Relaxed structures: MgCu2SiSe4

Biaxial strain was applied to MgCu2SiSe4 in the (010) plane. Positive strain is tensile. The atoms and the rest of the lattice relaxed, so that the only stress is the imposed one.

MgCu2SiSe4 (Pmn21), relaxed in r2SCAN (VASP):
{"group": "Pmn2_1", "cell": {"a": 7.949, "b": 6.783, "c": 6.514}, "sites": [["Cu", "4b", 0.2475, 0.8234, 0.0002], ["Mg", "2a", 0, 0.6539, 0.511], ["Se", "2a", 0, 0.304, 0.6561], ["Se", "2a", 0, 0.6467, 0.1136], ["Se", "4b", 0.2317, 0.1595, 0.132], ["Si", "2a", 0, 0.3239, 0.0086]]}

MgCu2SiSe4 (Pmn21), +1.5% biaxial strain in the (010) plane, relaxed in r2SCAN (VASP):
{"group": "Pmn2_1", "cell": {"a": 8.068, "b": 6.69, "c": 6.611}, "sites": [["Cu", "4b", 0.2497, 0.8237, 0.9995], ["Mg", "2a", 0, 0.6539, 0.5075], ["Se", "2a", 0, 0.301, 0.6594], ["Se", "2a", 0, 0.6532, 0.1123], ["Se", "4b", 0.2305, 0.1638, 0.1336], ["Si", "2a", 0, 0.3259, 0.0085]]}

MgCu2SiSe4 (Pmn21), +1.5% biaxial strain in the (010) plane, relaxed in PBEsol (GPAW):
{"group": "Pmn2_1", "cell": {"a": 8.065, "b": 6.639, "c": 6.583}, "sites": [["Cu", "4b", 0.2496, 0.8227, 0.9997], ["Mg", "2a", 0, 0.6532, 0.5074], ["Se", "2a", 0, 0.296, 0.657], ["Se", "2a", 0, 0.6575, 0.1101], ["Se", "4b", 0.2311, 0.1615, 0.1356], ["Si", "2a", 0, 0.3255, 0.0088]]}

MgCu2SiSe4 (Pmn21), +3% biaxial strain in the (010) plane, relaxed in r2SCAN (VASP):
{"group": "Pmn2_1", "cell": {"a": 8.187, "b": 6.607, "c": 6.709}, "sites": [["Cu", "4b", 0.2491, 0.1762, 0.499], ["Mg", "2a", 0, 0.654, 0.5047], ["Se", "2a", 0, 0.2982, 0.6622], ["Se", "2a", 0, 0.6586, 0.1112], ["Se", "4b", 0.2294, 0.1676, 0.1347], ["Si", "2a", 0, 0.3274, 0.0082]]}

MgCu2SiSe4 (Pmn21), +3% biaxial strain in the (010) plane, relaxed in PBEsol (GPAW):
{"group": "Pmn2_1", "cell": {"a": 8.184, "b": 6.546, "c": 6.68}, "sites": [["Cu", "4b", 0.2485, 0.1766, 0.4995], ["Mg", "2a", 0, 0.6531, 0.5036], ["Se", "2a", 0, 0.2927, 0.6599], ["Se", "2a", 0, 0.6639, 0.1084], ["Se", "4b", 0.23, 0.1661, 0.1373], ["Si", "2a", 0, 0.3273, 0.0086]]}

MgCu2SiSe4 (Pmn21), +4.5% biaxial strain in the (010) plane, relaxed in r2SCAN (VASP):
{"group": "Pmn2_1", "cell": {"a": 8.307, "b": 6.529, "c": 6.807}, "sites": [["Cu", "4b", 0.2472, 0.1766, 0.4989], ["Mg", "2a", 0, 0.6544, 0.5021], ["Se", "2a", 0, 0.2961, 0.6648], ["Se", "2a", 0, 0.6635, 0.1099], ["Se", "4b", 0.2282, 0.1709, 0.1355], ["Si", "2a", 0, 0.3284, 0.0081]]}

MgCu2SiSe4 (Pmn21), +4.5% biaxial strain in the (010) plane, relaxed in PBEsol (GPAW):
{"group": "Pmn2_1", "cell": {"a": 8.303, "b": 6.461, "c": 6.777}, "sites": [["Cu", "4b", 0.247, 0.1762, 0.4992], ["Mg", "2a", 0, 0.6532, 0.5005], ["Se", "2a", 0, 0.2896, 0.6625], ["Se", "2a", 0, 0.6694, 0.1069], ["Se", "4b", 0.229, 0.1701, 0.1386], ["Si", "2a", 0, 0.3284, 0.0083]]}

MgCu2SiSe4 (Pmn21), +4.5% biaxial strain in the (010) plane, other dimensions held, relaxed in r2SCAN (VASP):
{"group": "Pmn2_1", "cell": {"a": 8.307, "b": 6.783, "c": 6.807}, "sites": [["Cu", "4b", 0.2495, 0.1752, 0.5013], ["Mg", "2a", 0, 0.6526, 0.5054], ["Se", "2a", 0, 0.3005, 0.6624], ["Se", "2a", 0, 0.6528, 0.1096], ["Se", "4b", 0.2279, 0.167, 0.1331], ["Si", "2a", 0, 0.3261, 0.0077]]}

MgCu2SiSe4 (Pmn21), +4.5% biaxial strain in the (010) plane, other dimensions held, relaxed in PBEsol (GPAW):
{"group": "Pmn2_1", "cell": {"a": 8.303, "b": 6.738, "c": 6.777}, "sites": [["Cu", "4b", 0.2495, 0.1749, 0.5017], ["Mg", "2a", 0, 0.6524, 0.5047], ["Se", "2a", 0, 0.2953, 0.6592], ["Se", "2a", 0, 0.6574, 0.1063], ["Se", "4b", 0.2284, 0.1645, 0.1361], ["Si", "2a", 0, 0.3255, 0.0079]]}
